Relaxed structures: CuO

In CuO, every Cu atom was replaced by Li or Na. Each began in the structure of CuO, and the atoms and the lattice relaxed within its symmetry.

NaO (P42/mmc), unstable to distortion according to a learned potential, relaxed in PBEsol (VASP):
{"group": "P4_2/mmc", "cell": {"a": 4.031, "c": 4.011}, "sites": [["Na", "2d", 0, 0.5, 0.5], ["O", "2e", 0, 0, 0.25]]}
